Computed properties of Cr3MoC4 (Amm2)

This crystal was derived from W3MoC4 (Amm2; itself made from WC by substitution) by replacing W by Cr.

How was it computed?
Structure relaxed by PBE in the program VASP. Relaxed separately: the machine-learned potential SevenNet-0.

Computing times, on virtual CPUs of a shared server
Method | k-points | One run
PBE (VASP) | 12×7×7 | not given
r2SCAN (GPAW) | 12×7×7 | 4.7 min on 6 CPUs
SevenNet-0 | n/a | under 1 s on 1 CPU
One run is the wall time to compute the 8-atom cell from scratch, at fixed geometry with those k-points, plus any analysis of its bands, orbitals and charges, which differs between methods.

The density of states is a broadened average over interpolated bands, and can be 20% or more from the value at the Fermi level itself. The properties listed below are for a state with no moment on Cr. The formation energy's elemental references include diamond-cubic C.

Where are the atoms?
The crystal is orthorhombic (Amm2). Its primitive cell in fractional coordinates:
a, b, c = 2.774, 5.482, 5.482 Å; α, β, γ = 58.37°, 90°, 90°
C 0 0.9246 0.4017
C 0.5 0.1762 0.665
C 0 0.4017 0.9246
C 0.5 0.665 0.1762
Mo 0.5 0.7501 0.7501
Cr 0 0.0011 0.0011
Cr 0.5 0.2494 0.2494
Cr 0 0.4986 0.4986

What is known of its stability?
At 0 K, SevenNet-0 finds no imaginary vibration in a supercell of 16 atoms.

What does the calculation predict?
Formation energy (eV/atom): PBE gives −0.061, SevenNet-0 gives 0.020
Volume per atom (Å³): PBE gives 8.87, SevenNet-0 gives 8.94
Bulk modulus (GPa): SevenNet-0 gives 328
Density of states at E_F (states/eV per atom): PBE gives 0.32

It has no band gap in PBE, and the states at the Fermi level are mainly Cr d.